MgCd4HgSeS5 (Cm)

This crystal was modelled from MgCd4ZnSe6 (Cm; itself made from CdSe by substitution) by replacing Zn by Hg, then replacing 83.3% of the Se by S in an ordered pattern.

r2SCAN: meta-GGA DFT (VASP), gave the structure
PBE0@PBE: hybrid DFT (GPAW), at the r2SCAN geometry
PBEsol: plane-wave DFT (VASP), relaxed for itself

Computing times, on virtual CPUs of a shared Intel Xeon server
Method | k-points | One run
r2SCAN (VASP) | 6×6×3 | not given
PBEsol (VASP) | 6×6×3 | not given
LAK (VASP) | 6×6×3 | not given
PBE0@PBE (GPAW) | 3×3×2 | 4.7 min on 4 CPUs
One run is the wall time to compute the 12-atom cell from scratch, at fixed geometry with those k-points, plus any analysis of its bands, orbitals and charges, which differs between methods.

Spin-orbit coupling is left out of the properties listed below, though the crystal holds Hg. The formation energy's elemental references include the S8 molecule.

The crystal is monoclinic, Cm (No. 8), with a = 15.375 Å, b = 4.185 Å, c = 9.914 Å, β = 105.2°. Its sites are Mg 2a (0.4513, 0, 0.894); Hg 2a (0.7224, 0, 0.947); Se 2a (0.8549, 0, 0.820); S 2a (0.2342, 0, 0.101), 2a (0.5126, 0, 0.147), 2a (0.9038, 0, 0.427), 2a (0.1788, 0, 0.486), 2a (0.5673, 0, 0.765); Cd 2a (0.3885, 0, 0.275), 2a (0.1075, 0, 0.224), 2a (0.0543, 0, 0.614), 2a (0.7761, 0, 0.548).

Property | r2SCAN | PBE0@PBE | PBEsol
Band gap (eV) | 1.43 | 2.62 | 0.93
Formation energy (eV/atom) | −0.822 | n/a | −0.657
Volume per atom (Å³) | 25.65 | n/a | 25.10
Harmonic-mean electron mass (m_e) | 0.153 | n/a | 0.112

In r2SCAN the gap is direct; the valence edge is mainly S p; the conduction edge is mainly S s, Cd s and Hg s.

At 0 K, the machine-learned potential SevenNet-0 finds no imaginary vibration in a supercell of 24 atoms. Its r2SCAN energy of mixing from MgCd4HgSe6 and MgCd4HgS6 in the Cm structure is +6 meV/atom.